Relaxed structures: CaZn4Si3

One point defect at a time was put into CaZn4Si3: Ca vacancy; Zn vacancy; Ca interstitial. The perfect cell has 32 atoms. Its lattice was held, and the atoms relaxed.

CaZn4Si3 (P4/mmm), relaxed in PBEsol:
{"group": "P4/mmm", "cell": {"a": 4.227, "c": 7.669}, "sites": [["Ca", "1a", 0, 0, 0], ["Si", "1b", 0, 0, 0.5], ["Si", "2h", 0.5, 0.5, 0.1517], ["Zn", "4i", 0, 0.5, 0.3203]]}

CaZn4Si3 (P4/mmm), relaxed in r2SCAN+rVV10:
{"group": "P4/mmm", "cell": {"a": 4.224, "c": 7.731}, "sites": [["Ca", "1a", 0, 0, 0], ["Si", "1b", 0, 0, 0.5], ["Si", "2h", 0.5, 0.5, 0.1509], ["Zn", "4i", 0, 0.5, 0.32]]}

A neutral Ca vacancy in CaZn4Si3 (P4/mmm), 32-atom cell, relaxed in r2SCAN:
{"group": "I4/mmm", "cell": {"a": 8.478, "c": 15.514}, "sites": [["Ca", "2b", 0, 0, 0.5], ["Ca", "4c", 0, 0.5, 0], ["Si", "4d", 0, 0.5, 0.25], ["Si", "4e", 0, 0, 0.2516], ["Si", "16m", 0.2495, 0.2495, 0.0747], ["Zn", "16n", 0, 0.2418, 0.1572], ["Zn", "16n", 0, 0.2502, 0.3405]]}

A neutral Ca vacancy in CaZn4Si3 (P4/mmm), 32-atom cell, relaxed in PBEsol:
{"group": "I4/mmm", "cell": {"a": 8.454, "c": 15.339}, "sites": [["Ca", "2b", 0, 0, 0.5], ["Ca", "4c", 0, 0.5, 0], ["Si", "4d", 0, 0.5, 0.25], ["Si", "4e", 0, 0, 0.2515], ["Si", "16m", 0.2494, 0.2494, 0.0754], ["Zn", "16n", 0, 0.2428, 0.1578], ["Zn", "16n", 0, 0.2498, 0.3402]]}

A neutral Ca vacancy in CaZn4Si3 (P4/mmm), 32-atom cell, relaxed in r2SCAN+rVV10:
{"group": "I4/mmm", "cell": {"a": 8.448, "c": 15.462}, "sites": [["Ca", "2b", 0, 0, 0.5], ["Ca", "4c", 0, 0.5, 0], ["Si", "4d", 0, 0.5, 0.25], ["Si", "4e", 0, 0, 0.2518], ["Si", "16m", 0.2493, 0.2493, 0.0748], ["Zn", "16n", 0, 0.242, 0.1575], ["Zn", "16n", 0, 0.2502, 0.3405]]}

A neutral Zn vacancy in CaZn4Si3 (P4/mmm), 32-atom cell, relaxed in r2SCAN:
{"group": "Imm2", "cell": {"a": 8.478, "b": 8.478, "c": 15.514}, "sites": [["Ca", "4c", 0.2467, 0, 0.2549], ["Ca", "4c", 0.2467, 0.5, 0.2498], ["Si", "4c", 0.2426, 0, 0.4975], ["Si", "4c", 0.2477, 0.5, 0.4991], ["Si", "4d", 0, 0.2432, 0.3251], ["Si", "4d", 0, 0.249, 0.6765], ["Si", "4d", 0, 0.2493, 0.8269], ["Si", "4d", 0, 0.2526, 0.1753], ["Zn", "2a", 0, 0, 0.0894], ["Zn", "2a", 0, 0, 0.5883], ["Zn", "2a", 0, 0, 0.9113], ["Zn", "2b", 0, 0.5, 0.0829], ["Zn", "2b", 0, 0.5, 0.4062], ["Zn", "2b", 0, 0.5, 0.5914], ["Zn", "2b", 0, 0.5, 0.9118], ["Zn", "8e", 0.2433, 0.2457, 0.4099], ["Zn", "8e", 0.2498, 0.2493, 0.5897]]}

A neutral Zn vacancy in CaZn4Si3 (P4/mmm), 32-atom cell, relaxed in PBEsol:
{"group": "Imm2", "cell": {"a": 8.454, "b": 8.454, "c": 15.339}, "sites": [["Ca", "4c", 0.2467, 0, 0.2501], ["Ca", "4c", 0.2477, 0.5, 0.2541], ["Si", "4c", 0.2402, 0.5, 0.4961], ["Si", "4c", 0.2478, 0, 0.4994], ["Si", "4d", 0, 0.2469, 0.1754], ["Si", "4d", 0, 0.2507, 0.8273], ["Si", "4d", 0, 0.2511, 0.6756], ["Si", "4d", 0, 0.2611, 0.327], ["Zn", "2a", 0, 0, 0.0829], ["Zn", "2a", 0, 0, 0.4058], ["Zn", "2a", 0, 0, 0.5909], ["Zn", "2a", 0, 0, 0.9119], ["Zn", "2b", 0, 0.5, 0.0902], ["Zn", "2b", 0, 0.5, 0.5885], ["Zn", "2b", 0, 0.5, 0.9115], ["Zn", "8e", 0.2449, 0.2527, 0.4101], ["Zn", "8e", 0.2494, 0.2485, 0.0895]]}

A neutral Zn vacancy in CaZn4Si3 (P4/mmm), 32-atom cell, relaxed in r2SCAN+rVV10:
{"group": "Imm2", "cell": {"a": 8.448, "b": 8.448, "c": 15.462}, "sites": [["Ca", "4c", 0.2467, 0, 0.25], ["Ca", "4c", 0.247, 0.5, 0.2548], ["Si", "4c", 0.2417, 0.5, 0.497], ["Si", "4c", 0.2477, 0, 0.4992], ["Si", "4d", 0, 0.2473, 0.1753], ["Si", "4d", 0, 0.2507, 0.8269], ["Si", "4d", 0, 0.251, 0.6764], ["Si", "4d", 0, 0.2579, 0.3255], ["Zn", "2a", 0, 0, 0.0828], ["Zn", "2a", 0, 0, 0.4062], ["Zn", "2a", 0, 0, 0.5913], ["Zn", "2a", 0, 0, 0.9119], ["Zn", "2b", 0, 0.5, 0.0895], ["Zn", "2b", 0, 0.5, 0.5884], ["Zn", "2b", 0, 0.5, 0.9114], ["Zn", "8e", 0.2437, 0.2538, 0.41], ["Zn", "8e", 0.25, 0.251, 0.5896]]}

A neutral Ca interstitial in CaZn4Si3 (P4/mmm), 32-atom cell, relaxed in r2SCAN:
{"group": "I4/mmm", "cell": {"a": 8.478, "c": 15.514}, "sites": [["Ca", "2b", 0, 0, 0.5], ["Ca", "8f", 0.25, 0.25, 0.25], ["Si", "4e", 0, 0, 0.1701], ["Si", "4e", 0, 0, 0.3197], ["Si", "8g", 0, 0.5, 0.1764], ["Si", "8h", 0.2463, 0.2463, 0.5], ["Zn", "16n", 0, 0.2508, 0.0879], ["Zn", "16n", 0, 0.2652, 0.4023]]}

A neutral Ca interstitial in CaZn4Si3 (P4/mmm), 32-atom cell, relaxed in PBEsol:
{"group": "I4/mmm", "cell": {"a": 8.454, "c": 15.339}, "sites": [["Ca", "2b", 0, 0, 0.5], ["Ca", "8f", 0.25, 0.25, 0.25], ["Si", "4e", 0, 0, 0.1683], ["Si", "4e", 0, 0, 0.3191], ["Si", "8g", 0, 0.5, 0.176], ["Si", "8h", 0.2453, 0.2453, 0.5], ["Zn", "16n", 0, 0.2519, 0.0875], ["Zn", "16n", 0, 0.264, 0.4018]]}

A neutral Ca interstitial in CaZn4Si3 (P4/mmm), 32-atom cell, relaxed in r2SCAN+rVV10:
{"group": "I4/mmm", "cell": {"a": 8.448, "c": 15.462}, "sites": [["Ca", "2b", 0, 0, 0.5], ["Ca", "8f", 0.25, 0.25, 0.25], ["Si", "4e", 0, 0, 0.17], ["Si", "4e", 0, 0, 0.3197], ["Si", "8g", 0, 0.5, 0.1764], ["Si", "8h", 0.2463, 0.2463, 0.5], ["Zn", "16n", 0, 0.251, 0.0878], ["Zn", "16n", 0, 0.2651, 0.4024]]}
